Relaxed structures: TiTaGe2Si2

Films of TiTaGe2Si2 with (100) faces were cut to different thicknesses. Each has the bulk's composition, and bare surfaces. Indices refer to the conventional cell of the ordered crystal (C2). The in-plane lattice was held at the bulk's, and all atoms relaxed.

TiTaGe2Si2 (C2), relaxed in PBEsol (GPAW):
{"group": "C2", "cell": {"a": 4.877, "b": 8.427, "c": 4.984, "beta": 119.26}, "sites": [["Ge", "2a", 0, 0.16, 0], ["Ge", "2b", 0, 0.5847, 0.5], ["Si", "2a", 0, 0.8449, 0], ["Si", "2b", 0, 0.9108, 0.5], ["Ta", "2b", 0, 0.252, 0.5], ["Ti", "2a", 0, 0.4976, 0]]}

The (100) surface of TiTaGe2Si2 (C2), 4.3 Å film, relaxed in PBEsol (GPAW):
12
Lattice="4.9835 0 0 0 8.4272 0 0 0 15.1274" pbc="T T F"
Si 0.957 4.533 6.281
Si 2.962 5.962 6.346
Ge 3.89 2.656 6.41
Ge 1.335 7.937 6.372
Ti 3.826 0.053 6.788
Ta 1.425 2.034 7.096
Ta 0 6.248 8.031
Ti 2.582 4.267 8.34
Ge 2.519 6.869 8.717
Si 0.468 0.319 8.847
Si 3.446 1.748 8.781
Ge 0.09 3.723 8.755

The (100) surface of TiTaGe2Si2 (C2), 6.4 Å film, relaxed in PBEsol (GPAW):
18
Lattice="4.9835 0 0 0 8.4272 0 0 0 17.2549" pbc="T T F"
Ge 3.77 2.728 6.278
Ge 1.312 7.797 6.332
Si 1.135 4.776 6.549
Ti 3.832 0.042 6.57
Ta 1.31 2.084 6.612
Si 3.558 5.743 6.568
Si 0.119 0.713 8.627
Si 2.611 1.383 8.627
Ge 0.119 3.445 8.627
Ti 2.611 4.216 8.627
Ta 0.119 6.289 8.627
Ge 2.611 7.144 8.627
Ta 3.912 2.084 10.643
Ti 1.39 0.042 10.685
Si 4.087 4.776 10.706
Si 1.664 5.743 10.687
Ge 3.91 7.797 10.923
Ge 1.452 2.728 10.977

The (100) surface of TiTaGe2Si2 (C2), 8.5 Å film, relaxed in PBEsol (GPAW):
24
Lattice="4.9835 0 0 0 8.4272 0 0 0 19.3823" pbc="T T F"
Ge 3.802 2.694 6.297
Ge 1.349 7.825 6.376
Si 1.165 4.762 6.451
Si 3.507 5.756 6.472
Ti 3.867 0.034 6.634
Ta 1.34 2.077 6.671
Ta 0.127 6.292 8.491
Ge 0.082 3.473 8.557
Ti 2.616 4.237 8.552
Ge 2.603 7.11 8.622
Si 0.235 0.731 8.668
Si 2.745 1.357 8.67
Si 3.801 4.945 10.714
Si 1.291 5.571 10.712
Ti 1.419 0.024 10.83
Ge 1.433 2.897 10.76
Ge 3.954 7.687 10.826
Ta 3.909 2.078 10.891
Ti 0.168 4.248 12.748
Ta 2.696 6.291 12.711
Si 2.871 0.548 12.932
Si 0.529 1.542 12.911
Ge 2.686 3.612 13.006
Ge 0.234 6.908 13.085
